Relaxed structures: BaAu5

In BaAu5, every Au atom was replaced by Li or Sn. Each began in the structure of BaAu5, and the atoms and the lattice relaxed within its symmetry.

BaAu5 (P6/mmm), relaxed in PBE (SIESTA):
{"group": "P6/mmm", "cell": {"a": 5.873, "c": 4.655}, "sites": [["Au", "2c", "1/3", "2/3", 0], ["Au", "3g", 0, 0.5, 0.5], ["Ba", "1a", 0, 0, 0]]}

BaLi5 (P6/mmm), relaxed in LDA (VASP):
{"group": "P6/mmm", "cell": {"a": 6.207, "c": 4.791}, "sites": [["Ba", "1a", 0, 0, 0], ["Li", "2c", "1/3", "2/3", 0], ["Li", "3g", 0, 0.5, 0.5]]}

BaLi5 (P6/mmm), relaxed in r2SCAN (our DFT code):
{"group": "P6/mmm", "cell": {"a": 6.5, "c": 4.905}, "sites": [["Ba", "1a", 0, 0, 0], ["Li", "2c", "1/3", "2/3", 0], ["Li", "3g", 0, 0.5, 0.5]]}

BaLi5 (P6/mmm), relaxed in PBE (SIESTA):
{"group": "P6/mmm", "cell": {"a": 6.321, "c": 4.897}, "sites": [["Ba", "1a", 0, 0, 0], ["Li", "2c", "1/3", "2/3", 0], ["Li", "3g", 0, 0.5, 0.5]]}

BaSn5 (P6/mmm), unstable to distortion according to a learned potential, relaxed in PBEsol (our DFT code):
{"group": "P6/mmm", "cell": {"a": 6.418, "c": 5.195}, "sites": [["Ba", "1a", 0, 0, 0], ["Sn", "2c", "1/3", "2/3", 0], ["Sn", "3g", 0, 0.5, 0.5]]}

BaSn5 (P6/mmm), unstable to distortion according to a learned potential, relaxed in LDA (VASP):
{"group": "P6/mmm", "cell": {"a": 6.366, "c": 5.16}, "sites": [["Ba", "1a", 0, 0, 0], ["Sn", "2c", "1/3", "2/3", 0], ["Sn", "3g", 0, 0.5, 0.5]]}

BaSn5 (P6/mmm), unstable to distortion according to a learned potential, relaxed in r2SCAN (our DFT code):
{"group": "P6/mmm", "cell": {"a": 6.505, "c": 5.224}, "sites": [["Ba", "1a", 0, 0, 0], ["Sn", "2c", "1/3", "2/3", 0], ["Sn", "3g", 0, 0.5, 0.5]]}

BaSn5 (P6/mmm), unstable to distortion according to a learned potential, relaxed in PBE (SIESTA):
{"group": "P6/mmm", "cell": {"a": 6.591, "c": 5.327}, "sites": [["Ba", "1a", 0, 0, 0], ["Sn", "2c", "1/3", "2/3", 0], ["Sn", "3g", 0, 0.5, 0.5]]}

BaSn5 (P6/mmm), held on the lattice of BaAu5, relaxed in PBEsol (our DFT code):
{"group": "P6/mmm", "cell": {"a": 5.716, "c": 4.535}, "sites": [["Ba", "1a", 0, 0, 0], ["Sn", "2c", "1/3", "2/3", 0], ["Sn", "3g", 0, 0.5, 0.5]]}

BaSn5 (P6/mmm), held on the lattice of BaAu5, relaxed in LDA (VASP):
{"group": "P6/mmm", "cell": {"a": 5.656, "c": 4.51}, "sites": [["Ba", "1a", 0, 0, 0], ["Sn", "2c", "1/3", "2/3", 0], ["Sn", "3g", 0, 0.5, 0.5]]}

BaSn5 (P6/mmm), held on the lattice of BaAu5, relaxed in r2SCAN (our DFT code):
{"group": "P6/mmm", "cell": {"a": 5.83, "c": 4.535}, "sites": [["Ba", "1a", 0, 0, 0], ["Sn", "2c", "1/3", "2/3", 0], ["Sn", "3g", 0, 0.5, 0.5]]}

BaSn5 (P6/mmm), held on the lattice of BaAu5, relaxed in PBE (SIESTA):
{"group": "P6/mmm", "cell": {"a": 5.872, "c": 4.656}, "sites": [["Ba", "1a", 0, 0, 0], ["Sn", "2c", "1/3", "2/3", 0], ["Sn", "3g", 0, 0.5, 0.5]]}
